NaCoVF6 (P321)

The starting structure is that of LiMnVF6 (P321), with Mn replaced by Co, and Li replaced by Na.

VASP relaxed the atoms and the lattice in PBE+U, with PBE PAW potentials (F, Na_pv, V_pv, Co), a 520 eV cutoff, Gaussian smearing of 0.05 eV, U = 3.25 eV on V d, U = 3.32 eV on Co d and 3×3×5 k-points along the computed cell's own vectors. r2SCAN was run once at that geometry, with no U, from the same starting spins. The spins are collinear and spin–orbit coupling is left out, so no moment has an orbital part. An atom's moment is the part within a sphere round it, so the atoms' moments needn't add up to the cell's. In a test, such moments on V to Ni lay typically 0.2 to 0.4 μB from measured ordered moments. In a test, a search of spin orders like the one below ended with antiparallel spins for three in four known antiferromagnets, and with parallel ones for seven in eight ferromagnets.

Computing times, on virtual CPUs of a shared server
Method | k-points | Work | Runs | Total CPU time
PBE+U (VASP) | 3×3×5 | 1 cell of 27 atoms, relaxed | 8 | 30 h
r2SCAN (VASP) | 3×3×5 | 1 cell of 27 atoms, fixed geometry | 1 | 3.5 h
A total includes any relaxation, mostly from another method's geometry, and further runs for band edges, spin states, other properties or references, whose cells and meshes can differ.

The PBE+U formation energy is against the pure elements, each relaxed by the same method but with no U on V or Co. It includes the fitted corrections of Wang et al. (2021) that the Materials Project uses: −0.462 eV for each F, −1.700 eV for each V and −1.638 eV for each Co. In a test on known compounds, such values lay typically 0.05 eV per atom from measured enthalpies, and over 0.18 in one case of ten. It doesn't show whether the crystal is stable against other compounds.

The crystal is trigonal (P321). Its 27-atom cell in POSCAR format:
NaCoVF6
1.0
9.1872 0 0
-4.5936 7.9564 0
0 0 4.5707
F Na V Co
18 3 3 3
Direct
0.5302 0.0922 0.743
0.562 0.4698 0.743
0.9078 0.438 0.743
0.438 0.9078 0.257
0.4698 0.562 0.257
0.0922 0.5302 0.257
0.2126 0.7889 0.7446
0.5762 0.7874 0.7446
0.2111 0.4238 0.7446
0.4238 0.2111 0.2554
0.7874 0.5762 0.2554
0.7889 0.2126 0.2554
0.2387 0.1182 0.7499
0.8795 0.7613 0.7499
0.8818 0.1205 0.7499
0.1205 0.8818 0.2501
0.7613 0.8795 0.2501
0.1182 0.2387 0.2501
0 0 0
0.3333 0.6667 0.5038
0.6667 0.3333 0.4962
0.6781 0.6781 0.5
0 0.3219 0.5
0.3219 0 0.5
0.3448 0.3448 0
0 0.6552 0
0.6552 0 0

Spin moments in μB, in the same order of atoms:
PBE+U: 0.02 0.02 0.02 0.02 0.02 0.02 0.02 0.02 0.02 0.02 0.02 0.02 0.02 0.02 0.02 0.02 0.02 0.02 0.00 0.00 0.00 −1.87 −1.87 −1.87 2.81 2.81 2.81
r2SCAN: 0.04 0.04 0.04 0.04 0.04 0.04 0.02 0.02 0.02 0.02 0.02 0.02 0.03 0.03 0.03 0.03 0.03 0.03 0.00 0.00 0.00 −1.88 −1.88 −1.88 2.78 2.78 2.78

Property | Method and value
Net spin moment of the 27-atom cell | PBE+U gives 3.00 μB, r2SCAN gives 3.00 μB
Formation energy | PBE+U gives −2.871 eV/atom
Volume | PBE+U gives 12.37 Å³ per atom

In PBE+U the state given has antiparallel spins that don't cancel, and a gap at the computed k-points. Its spins started with sizes of 3 μB on V and 4 μB on Co. The crystal was first relaxed from a start with parallel spins, and one other pattern of signs was then tried at that geometry. That lay 120 meV per atom of Co or V below the first state, so it was relaxed in its turn and is the one given. The first had parallel spins, with a net moment of 14.80 μB for this cell. An order that wasn't tried may lie lower. The relaxation kept the symmetry of the atoms and their starting spins. Any distortions of under 0.02 Å were then averaged out.